Relaxed structures: RuIrCo

In RuIrCo, one Ru atom in 9 was replaced by Pd, In or Au. All runs used one cell of 27 atoms, in which the atoms and the lattice relaxed.

RuIrCo (I4mm), spin-polarized, relaxed in r2SCAN:
{"group": "I4mm", "cell": {"a": 2.674, "c": 10.841}, "sites": [["Co", "2a", 0, 0, 0.6654], ["Ir", "2a", 0, 0, 0.3307], ["Ru", "2a", 0, 0, 0.0039]]}

RuIrCo (I4mm), spin-polarized, relaxed in r2SCAN+rVV10:
{"group": "I4mm", "cell": {"a": 2.666, "c": 10.803}, "sites": [["Co", "2a", 0, 0, 0.6654], ["Ir", "2a", 0, 0, 0.3305], ["Ru", "2a", 0, 0, 0.0041]]}

Pd substituting for Ru in RuIrCo (I4mm), 1 in 9, spin-polarized, relaxed in r2SCAN:
{"group": "I4mm", "cell": {"a": 8.037, "c": 10.869}, "sites": [["Co", "2a", 0, 0, 0.6654], ["Co", "8c", 0.1725, 0.1725, 0.1668], ["Co", "8d", 0, 0.3322, 0.6656], ["Ir", "2a", 0, 0, 0.3269], ["Ir", "8c", 0.1667, 0.1667, 0.8297], ["Ir", "8d", 0, 0.3338, 0.3308], ["Pd", "2a", 0, 0, 0.0116], ["Ru", "8c", 0.1662, 0.1662, 0.502], ["Ru", "8d", 0, 0.3385, 0.0041]]}

Pd substituting for Ru in RuIrCo (I4mm), 1 in 9, spin-polarized, relaxed in PBEsol:
{"group": "I4mm", "cell": {"a": 7.944, "c": 10.822}, "sites": [["Co", "2a", 0, 0, 0.6646], ["Co", "8c", 0.1743, 0.1743, 0.167], ["Co", "8d", 0, 0.3305, 0.6649], ["Ir", "2a", 0, 0, 0.3255], ["Ir", "8c", 0.1665, 0.1665, 0.8301], ["Ir", "8d", 0, 0.3338, 0.3296], ["Pd", "2a", 0, 0, 0.0124], ["Ru", "8c", 0.1658, 0.1658, 0.5027], ["Ru", "8d", 0, 0.3396, 0.0052]]}

Pd substituting for Ru in RuIrCo (I4mm), 1 in 9, spin-polarized, relaxed in r2SCAN+rVV10:
{"group": "I4mm", "cell": {"a": 8.009, "c": 10.828}, "sites": [["Co", "2a", 0, 0, 0.6653], ["Co", "8c", 0.1723, 0.1723, 0.1667], ["Co", "8d", 0, 0.3321, 0.6656], ["Ir", "2a", 0, 0, 0.3268], ["Ir", "8c", 0.1667, 0.1667, 0.8296], ["Ir", "8d", 0, 0.3338, 0.3305], ["Pd", "2a", 0, 0, 0.0114], ["Ru", "8c", 0.1662, 0.1662, 0.5024], ["Ru", "8d", 0, 0.3385, 0.0043]]}

In substituting for Ru in RuIrCo (I4mm), 1 in 9, spin-polarized, relaxed in r2SCAN:
{"group": "I4mm", "cell": {"a": 8.078, "c": 10.893}, "sites": [["Co", "2a", 0, 0, 0.6651], ["Co", "8c", 0.1766, 0.1766, 0.1685], ["Co", "8d", 0, 0.3315, 0.666], ["In", "2a", 0, 0, 0.0138], ["Ir", "2a", 0, 0, 0.3264], ["Ir", "8c", 0.1682, 0.1682, 0.8276], ["Ir", "8d", 0, 0.3339, 0.3308], ["Ru", "8c", 0.1665, 0.1665, 0.501], ["Ru", "8d", 0, 0.3418, 0.0047]]}

In substituting for Ru in RuIrCo (I4mm), 1 in 9, spin-polarized, relaxed in PBEsol:
{"group": "I4mm", "cell": {"a": 7.981, "c": 10.859}, "sites": [["Co", "2a", 0, 0, 0.6646], ["Co", "8c", 0.1821, 0.1821, 0.168], ["Co", "8d", 0, 0.3288, 0.6653], ["In", "2a", 0, 0, 0.0231], ["Ir", "2a", 0, 0, 0.3234], ["Ir", "8c", 0.1664, 0.1664, 0.83], ["Ir", "8d", 0, 0.334, 0.3281], ["Ru", "8c", 0.1652, 0.1652, 0.5004], ["Ru", "8d", 0, 0.3433, 0.0054]]}

In substituting for Ru in RuIrCo (I4mm), 1 in 9, spin-polarized, relaxed in r2SCAN+rVV10:
{"group": "I4mm", "cell": {"a": 8.052, "c": 10.854}, "sites": [["Co", "2a", 0, 0, 0.6649], ["Co", "8c", 0.1762, 0.1762, 0.1685], ["Co", "8d", 0, 0.3314, 0.666], ["In", "2a", 0, 0, 0.0138], ["Ir", "2a", 0, 0, 0.3264], ["Ir", "8c", 0.1681, 0.1681, 0.8275], ["Ir", "8d", 0, 0.3339, 0.3305], ["Ru", "8c", 0.1665, 0.1665, 0.5014], ["Ru", "8d", 0, 0.3417, 0.0049]]}

Au substituting for Ru in RuIrCo (I4mm), 1 in 9, spin-polarized, relaxed in r2SCAN:
{"group": "I4mm", "cell": {"a": 8.053, "c": 10.903}, "sites": [["Au", "2a", 0, 0, 0.0154], ["Co", "2a", 0, 0, 0.6652], ["Co", "8c", 0.1751, 0.1751, 0.1679], ["Co", "8d", 0, 0.3318, 0.6656], ["Ir", "2a", 0, 0, 0.327], ["Ir", "8c", 0.1673, 0.1673, 0.8285], ["Ir", "8d", 0, 0.3338, 0.3309], ["Ru", "8c", 0.1661, 0.1661, 0.5012], ["Ru", "8d", 0, 0.3407, 0.004]]}

Au substituting for Ru in RuIrCo (I4mm), 1 in 9, spin-polarized, relaxed in PBEsol:
{"group": "I4mm", "cell": {"a": 7.964, "c": 10.84}, "sites": [["Au", "2a", 0, 0, 0.0171], ["Co", "2a", 0, 0, 0.6644], ["Co", "8c", 0.1775, 0.1775, 0.168], ["Co", "8d", 0, 0.3299, 0.6648], ["Ir", "2a", 0, 0, 0.3254], ["Ir", "8c", 0.1669, 0.1669, 0.8293], ["Ir", "8d", 0, 0.3338, 0.3292], ["Ru", "8c", 0.1654, 0.1654, 0.5019], ["Ru", "8d", 0, 0.342, 0.0051]]}

Au substituting for Ru in RuIrCo (I4mm), 1 in 9, spin-polarized, relaxed in r2SCAN+rVV10:
{"group": "I4mm", "cell": {"a": 8.026, "c": 10.862}, "sites": [["Au", "2a", 0, 0, 0.0151], ["Co", "2a", 0, 0, 0.665], ["Co", "8c", 0.1747, 0.1747, 0.1679], ["Co", "8d", 0, 0.3318, 0.6656], ["Ir", "2a", 0, 0, 0.327], ["Ir", "8c", 0.1673, 0.1673, 0.8284], ["Ir", "8d", 0, 0.3338, 0.3305], ["Ru", "8c", 0.1661, 0.1661, 0.5017], ["Ru", "8d", 0, 0.3406, 0.0042]]}
